Relaxed structures: Ga3P2As

Biaxial strain was applied to Ga3P2As in the (0001) plane. Positive strain is tensile. Indices refer to the conventional cell of the ordered crystal (P3m1). On the cubic axes of the simpler crystal in which P and As aren't told apart, (0001) is of the type {111}. The atoms and the rest of the lattice relaxed, so that the only stress is the imposed one.

Ga3P2As (P3m1), relaxed in PBEsol+D3(BJ) (GPAW):
{"group": "P3m1", "cell": {"a": 3.893, "c": 9.534}, "sites": [["As", "1b", "1/3", "2/3", 0.0841], ["Ga", "1a", 0, 0, 0.9936], ["Ga", "1b", "1/3", "2/3", 0.3396], ["Ga", "1c", "2/3", "1/3", 0.6668], ["P", "1a", 0, 0, 0.7467], ["P", "1c", "2/3", "1/3", 0.4193]]}

Ga3P2As (P3m1), relaxed in r2SCAN-L (VASP):
{"group": "P3m1", "cell": {"a": 3.91, "c": 9.578}, "sites": [["As", "1b", "1/3", "2/3", 0.0837], ["Ga", "1a", 0, 0, 0.9929], ["Ga", "1b", "1/3", "2/3", 0.3398], ["Ga", "1c", "2/3", "1/3", 0.667], ["P", "1a", 0, 0, 0.7468], ["P", "1c", "2/3", "1/3", 0.4198]]}

Ga3P2As (P3m1), -3% biaxial strain in the (0001) plane, relaxed in r2SCAN (VASP):
{"group": "P3m1", "cell": {"a": 3.787, "c": 9.691}, "sites": [["As", "1b", "1/3", "2/3", 0.0861], ["Ga", "1a", 0, 0, 0.991], ["Ga", "1b", "1/3", "2/3", 0.3379], ["Ga", "1c", "2/3", "1/3", 0.6647], ["P", "1a", 0, 0, 0.7487], ["P", "1c", "2/3", "1/3", 0.4215]]}

Ga3P2As (P3m1), -3% biaxial strain in the (0001) plane, relaxed in PBEsol (Quantum ESPRESSO):
{"group": "P3m1", "cell": {"a": 3.78, "c": 9.684}, "sites": [["As", "1b", "1/3", "2/3", 0.0865], ["Ga", "1a", 0, 0, 0.9904], ["Ga", "1b", "1/3", "2/3", 0.3381], ["Ga", "1c", "2/3", "1/3", 0.6646], ["P", "1a", 0, 0, 0.7486], ["P", "1c", "2/3", "1/3", 0.4218]]}

Ga3P2As (P3m1), -3% biaxial strain in the (0001) plane, relaxed in PBEsol+D3(BJ) (GPAW):
{"group": "P3m1", "cell": {"a": 3.776, "c": 9.695}, "sites": [["As", "1b", "1/3", "2/3", 0.0869], ["Ga", "1a", 0, 0, 0.9909], ["Ga", "1b", "1/3", "2/3", 0.3371], ["Ga", "1c", "2/3", "1/3", 0.6643], ["P", "1a", 0, 0, 0.7491], ["P", "1c", "2/3", "1/3", 0.4218]]}

Ga3P2As (P3m1), -3% biaxial strain in the (0001) plane, relaxed in r2SCAN-L (VASP):
{"group": "P3m1", "cell": {"a": 3.792, "c": 9.717}, "sites": [["As", "1b", "1/3", "2/3", 0.0863], ["Ga", "1a", 0, 0, 0.9911], ["Ga", "1b", "1/3", "2/3", 0.3378], ["Ga", "1c", "2/3", "1/3", 0.6645], ["P", "1a", 0, 0, 0.7487], ["P", "1c", "2/3", "1/3", 0.4216]]}

Ga3P2As (P3m1), -1.5% biaxial strain in the (0001) plane, relaxed in r2SCAN (VASP):
{"group": "P3m1", "cell": {"a": 3.845, "c": 9.627}, "sites": [["As", "1b", "1/3", "2/3", 0.0849], ["Ga", "1a", 0, 0, 0.9922], ["Ga", "1b", "1/3", "2/3", 0.3388], ["Ga", "1c", "2/3", "1/3", 0.6658], ["P", "1a", 0, 0, 0.7478], ["P", "1c", "2/3", "1/3", 0.4205]]}

Ga3P2As (P3m1), -1.5% biaxial strain in the (0001) plane, relaxed in PBEsol+D3(BJ) (GPAW):
{"group": "P3m1", "cell": {"a": 3.834, "c": 9.613}, "sites": [["As", "1b", "1/3", "2/3", 0.0854], ["Ga", "1a", 0, 0, 0.9923], ["Ga", "1b", "1/3", "2/3", 0.3384], ["Ga", "1c", "2/3", "1/3", 0.6656], ["P", "1a", 0, 0, 0.7478], ["P", "1c", "2/3", "1/3", 0.4205]]}

Ga3P2As (P3m1), -1.5% biaxial strain in the (0001) plane, relaxed in r2SCAN-L (VASP):
{"group": "P3m1", "cell": {"a": 3.851, "c": 9.65}, "sites": [["As", "1b", "1/3", "2/3", 0.0849], ["Ga", "1a", 0, 0, 0.9921], ["Ga", "1b", "1/3", "2/3", 0.3387], ["Ga", "1c", "2/3", "1/3", 0.6659], ["P", "1a", 0, 0, 0.7478], ["P", "1c", "2/3", "1/3", 0.4207]]}

Ga3P2As (P3m1), +1.5% biaxial strain in the (0001) plane, relaxed in r2SCAN (VASP):
{"group": "P3m1", "cell": {"a": 3.963, "c": 9.502}, "sites": [["As", "1b", "1/3", "2/3", 0.0826], ["Ga", "1a", 0, 0, 0.9944], ["Ga", "1b", "1/3", "2/3", 0.3405], ["Ga", "1c", "2/3", "1/3", 0.6676], ["P", "1a", 0, 0, 0.7461], ["P", "1c", "2/3", "1/3", 0.4187]]}

Ga3P2As (P3m1), +1.5% biaxial strain in the (0001) plane, relaxed in PBEsol (Quantum ESPRESSO):
{"group": "P3m1", "cell": {"a": 3.955, "c": 9.481}, "sites": [["As", "1b", "1/3", "2/3", 0.0827], ["Ga", "1a", 0, 0, 0.9941], ["Ga", "1b", "1/3", "2/3", 0.341], ["Ga", "1c", "2/3", "1/3", 0.6677], ["P", "1a", 0, 0, 0.7458], ["P", "1c", "2/3", "1/3", 0.4187]]}

Ga3P2As (P3m1), +1.5% biaxial strain in the (0001) plane, relaxed in PBEsol+D3(BJ) (GPAW):
{"group": "P3m1", "cell": {"a": 3.951, "c": 9.46}, "sites": [["As", "1b", "1/3", "2/3", 0.0828], ["Ga", "1a", 0, 0, 0.9949], ["Ga", "1b", "1/3", "2/3", 0.3406], ["Ga", "1c", "2/3", "1/3", 0.6679], ["P", "1a", 0, 0, 0.7456], ["P", "1c", "2/3", "1/3", 0.4182]]}

Ga3P2As (P3m1), +1.5% biaxial strain in the (0001) plane, relaxed in r2SCAN-L (VASP):
{"group": "P3m1", "cell": {"a": 3.968, "c": 9.515}, "sites": [["As", "1b", "1/3", "2/3", 0.0825], ["Ga", "1a", 0, 0, 0.9948], ["Ga", "1b", "1/3", "2/3", 0.34], ["Ga", "1c", "2/3", "1/3", 0.6677], ["P", "1a", 0, 0, 0.7463], ["P", "1c", "2/3", "1/3", 0.4187]]}

Ga3P2As (P3m1), +3% biaxial strain in the (0001) plane, relaxed in r2SCAN (VASP):
{"group": "P3m1", "cell": {"a": 4.021, "c": 9.45}, "sites": [["As", "1b", "1/3", "2/3", 0.0816], ["Ga", "1a", 0, 0, 0.9954], ["Ga", "1b", "1/3", "2/3", 0.3411], ["Ga", "1c", "2/3", "1/3", 0.6683], ["P", "1a", 0, 0, 0.7456], ["P", "1c", "2/3", "1/3", 0.418]]}

Ga3P2As (P3m1), +3% biaxial strain in the (0001) plane, relaxed in PBEsol (Quantum ESPRESSO):
{"group": "P3m1", "cell": {"a": 4.013, "c": 9.421}, "sites": [["As", "1b", "1/3", "2/3", 0.0816], ["Ga", "1a", 0, 0, 0.9952], ["Ga", "1b", "1/3", "2/3", 0.3418], ["Ga", "1c", "2/3", "1/3", 0.6685], ["P", "1a", 0, 0, 0.745], ["P", "1c", "2/3", "1/3", 0.4179]]}

Ga3P2As (P3m1), +3% biaxial strain in the (0001) plane, relaxed in PBEsol+D3(BJ) (GPAW):
{"group": "P3m1", "cell": {"a": 4.01, "c": 9.39}, "sites": [["As", "1b", "1/3", "2/3", 0.0816], ["Ga", "1a", 0, 0, 0.996], ["Ga", "1b", "1/3", "2/3", 0.3416], ["Ga", "1c", "2/3", "1/3", 0.6689], ["P", "1a", 0, 0, 0.7447], ["P", "1c", "2/3", "1/3", 0.4172]]}

Ga3P2As (P3m1), +3% biaxial strain in the (0001) plane, relaxed in r2SCAN-L (VASP):
{"group": "P3m1", "cell": {"a": 4.027, "c": 9.451}, "sites": [["As", "1b", "1/3", "2/3", 0.0815], ["Ga", "1a", 0, 0, 0.996], ["Ga", "1b", "1/3", "2/3", 0.3406], ["Ga", "1c", "2/3", "1/3", 0.6684], ["P", "1a", 0, 0, 0.7458], ["P", "1c", "2/3", "1/3", 0.4178]]}

Ga3P2As (P3m1), +3% biaxial strain in the (0001) plane, other dimensions held, relaxed in r2SCAN (VASP):
{"group": "P3m1", "cell": {"a": 4.021, "c": 9.561}, "sites": [["As", "1b", "1/3", "2/3", 0.0821], ["Ga", "1a", 0, 0, 0.9949], ["Ga", "1b", "1/3", "2/3", 0.3406], ["Ga", "1c", "2/3", "1/3", 0.6678], ["P", "1a", 0, 0, 0.7461], ["P", "1c", "2/3", "1/3", 0.4185]]}

Ga3P2As (P3m1), +3% biaxial strain in the (0001) plane, other dimensions held, relaxed in PBEsol (Quantum ESPRESSO):
{"group": "P3m1", "cell": {"a": 4.013, "c": 9.545}, "sites": [["As", "1b", "1/3", "2/3", 0.0822], ["Ga", "1a", 0, 0, 0.9945], ["Ga", "1b", "1/3", "2/3", 0.3411], ["Ga", "1c", "2/3", "1/3", 0.6679], ["P", "1a", 0, 0, 0.7457], ["P", "1c", "2/3", "1/3", 0.4186]]}

Ga3P2As (P3m1), +3% biaxial strain in the (0001) plane, other dimensions held, relaxed in PBEsol+D3(BJ) (GPAW):
{"group": "P3m1", "cell": {"a": 4.01, "c": 9.534}, "sites": [["As", "1b", "1/3", "2/3", 0.0823], ["Ga", "1a", 0, 0, 0.9952], ["Ga", "1b", "1/3", "2/3", 0.3407], ["Ga", "1c", "2/3", "1/3", 0.668], ["P", "1a", 0, 0, 0.7456], ["P", "1c", "2/3", "1/3", 0.4181]]}

Ga3P2As (P3m1), +3% biaxial strain in the (0001) plane, other dimensions held, relaxed in r2SCAN-L (VASP):
{"group": "P3m1", "cell": {"a": 4.027, "c": 9.578}, "sites": [["As", "1b", "1/3", "2/3", 0.0822], ["Ga", "1a", 0, 0, 0.995], ["Ga", "1b", "1/3", "2/3", 0.3404], ["Ga", "1c", "2/3", "1/3", 0.6676], ["P", "1a", 0, 0, 0.7462], ["P", "1c", "2/3", "1/3", 0.4186]]}
